Computed properties of GeGa2S4 (C2/m)

GeGa2S4 was built from GeIn2S4 (C2/m) by replacing In by Ga.

r2SCAN: meta-GGA DFT (VASP), gave the structure
HSE06: hybrid DFT (VASP), at the r2SCAN geometry
PBEsol: plane-wave DFT (VASP), relaxed for itself

Computing times, on virtual CPUs of a shared AMD EPYC server
Method | k-points | One run
r2SCAN (VASP) | 10×6×10 | 3.2 min on 8 CPUs
PBEsol (VASP) | 10×6×10 | 2.6 min on 4 CPUs
r2SCAN0 (VASP) | 4×3×4 | 10 min on 16 CPUs
HSE06 (VASP) | 5×4×5 | 43 min on 16 CPUs
One run is the wall time to compute the 7-atom cell from scratch, at fixed geometry with those k-points, plus any analysis of its bands, orbitals and charges, which differs between methods. Semilocal runs correct the energies, forces and stresses of r2SCAN0 (VASP) for a coarse k-mesh, and a single run's time leaves them out.

A machine-learned potential finds that this structure, once disturbed, distorts and gains at least 62 meV per atom. The formation energy's elemental references include the S8 molecule.

Property | Method and value
Band gap (eV) | r2SCAN gives 0.19, HSE06 gives 0.59, PBEsol gives 0.00
Formation energy (eV/atom) | r2SCAN gives −0.492, PBEsol gives −0.473
Volume per atom (Å³) | r2SCAN gives 19.84, PBEsol gives 19.23

r2SCAN0 typically makes a semiconductor's gap 0.7 eV too wide. The hybrid r2SCAN0 in the program VASP disagrees on the band gap, giving 1.33 eV. The machine-learned potential PET-MAD-S 1.6 disagrees on the volume per atom, giving 21.32 Å³.

At 0 K, the machine-learned potential PET-MAD-S 1.6 finds it unstable, with imaginary vibration at the zone centre (down to 55i cm⁻¹).

data_GeGa2S4
_symmetry_space_group_name_H-M 'C2/m'
_symmetry_Int_Tables_number 12
_cell_length_a 13.245
_cell_length_b 3.719
_cell_length_c 6.052
_cell_angle_alpha 90
_cell_angle_beta 111.32
_cell_angle_gamma 90
loop_
_atom_site_label
_atom_site_fract_x
_atom_site_fract_y
_atom_site_fract_z
S1 0.1356 0 0.4581
S2 0.3578 0 0.0158
Ge1 0 0 0
Ga1 0.2752 0 0.2929

Ga has 6 S at 2.31 to 2.77 Å; Ge has 6 S at 2.67 to 2.70 Å.